Crystal record: Li12Sc4SO11 (Amm2)

Li12Sc4SO11 was built from Li3AuO3 (P42/mnm) by replacing 8.33% of the O by S in an ordered pattern, then replacing Au by Mn, then replacing Mn by Sc.

Structure relaxed by PBEsol in our DFT code. Also run on that structure: the hybrid B3LYP (VASP). Relaxed separately: the machine-learned potential PET-OMat-S.

Computing times, on virtual CPUs of a shared Intel Xeon (Granite Rapids) server
Method | k-points | One run
PBEsol (our DFT code) | 3×3×6 | 2.1 min on 1 CPU
r2SCAN+rVV10 (our DFT code) | 3×3×6 | 1.9 min on 1 CPU
B3LYP (VASP) | 1×1×4 | not given
PET-OMat-S | n/a | under 1 s on 1 CPU
One run is the wall time to compute the 28-atom cell from scratch, at fixed geometry with those k-points, plus any analysis of its bands, orbitals and charges, which differs between methods.

A machine-learned potential finds that this structure, once disturbed, distorts and gains at least 179 meV per atom. The formation energy's elemental references include the S8 molecule.

Method | Band gap (eV) | Formation energy (eV/atom) | Volume per atom (Å³) | Highest TO phonon at Γ (cm⁻¹)
PBEsol | 0.11 | −2.165 | 11.64 | 701
B3LYP | 1.41 | n/a | n/a | n/a
PET-OMat-S | n/a | n/a | 12.09 | 671

The PBEsol gap is so narrow that the bands may be crossed or inverted.

At 0 K, PBEsol finds it unstable, with imaginary vibration at the zone centre (down to 194i cm⁻¹).

data_Li12Sc4SO11
_symmetry_space_group_name_H-M 'Amm2'
_symmetry_Int_Tables_number 38
_cell_length_a 3.521
_cell_length_b 13.53
_cell_length_c 13.679
_cell_angle_alpha 90
_cell_angle_beta 90
_cell_angle_gamma 90
loop_
_atom_site_label
_atom_site_fract_x
_atom_site_fract_y
_atom_site_fract_z
Li1 0 0.2217 0.3599
Li2 0.5 0.1443 0.2225
Li3 0.5 0.3637 0.2758
Li4 0 0.2888 0.1233
Li5 0 0 0.2087
Li6 0.5 0.1742 0.4953
Li7 0 0 0.822
S1 0.5 0 0.1166
O1 0.5 0 0.8972
O2 0 0.3981 0.0077
O3 0 0.105 0.2934
O4 0.5 0.2756 0.3869
O5 0.5 0.2254 0.0954
O6 0 0.3949 0.2211
Sc1 0 0 0.6224
Sc2 0.5 0.3732 0.4895
Sc3 0 0 0.3917